Relaxed structures: HfCd

Films of HfCd with (110) faces were cut to different thicknesses. Each has the bulk's composition, and bare surfaces. Indices refer to the conventional cell of the ordered crystal (P4/nmm). On the cubic axes of the simpler crystal in which Cd and Hf aren't told apart, (110) is of the type {100}. The in-plane lattice was held at the bulk's, and all atoms relaxed.

HfCd (P4/nmm), relaxed in PBEsol:
{"group": "P4/nmm", "origin": 2, "cell": {"a": 3.024, "c": 9.041}, "sites": [["Cd", "2c", 0.25, 0.25, 0.3775], ["Hf", "2c", 0.25, 0.25, 0.8804]]}

The (110) surface of HfCd (P4/nmm), 4.3 Å film, relaxed in PBEsol:
8
Lattice="9.0406 0 0 0 4.2772 0 0 0 15.1387" pbc="T T F"
Cd 5.636 1.069 6.492
Cd 3.404 3.208 6.492
Hf 1.088 1.069 6.596
Hf 7.953 3.208 6.596
Hf 7.953 1.069 8.543
Hf 1.088 3.208 8.543
Cd 3.404 1.069 8.647
Cd 5.636 3.208 8.647

The (110) surface of HfCd (P4/nmm), 6.4 Å film, relaxed in PBEsol:
12
Lattice="9.0406 0 0 0 4.2772 0 0 0 17.2774" pbc="T T F"
Cd 5.601 1.069 6.514
Cd 3.44 3.208 6.514
Hf 1.109 1.069 6.582
Hf 7.931 3.208 6.582
Cd 3.391 1.069 8.639
Hf 7.958 1.069 8.639
Hf 1.083 3.208 8.639
Cd 5.65 3.208 8.639
Hf 1.109 1.069 10.695
Hf 7.931 3.208 10.695
Cd 5.601 1.069 10.763
Cd 3.44 3.208 10.763

The (110) surface of HfCd (P4/nmm), 8.6 Å film, relaxed in PBEsol:
16
Lattice="9.0406 0 0 0 4.2772 0 0 0 19.4161" pbc="T T F"
Hf 1.113 1.069 6.568
Cd 5.599 1.069 6.556
Cd 3.441 3.208 6.556
Hf 7.928 3.208 6.568
Hf 7.966 1.069 8.586
Hf 1.075 3.208 8.586
Cd 3.388 1.069 8.671
Cd 5.653 3.208 8.671
Cd 5.653 1.069 10.745
Cd 3.388 3.208 10.745
Hf 1.075 1.069 10.83
Hf 7.966 3.208 10.83
Hf 7.928 1.069 12.848
Hf 1.113 3.208 12.848
Cd 3.441 1.069 12.86
Cd 5.599 3.208 12.86
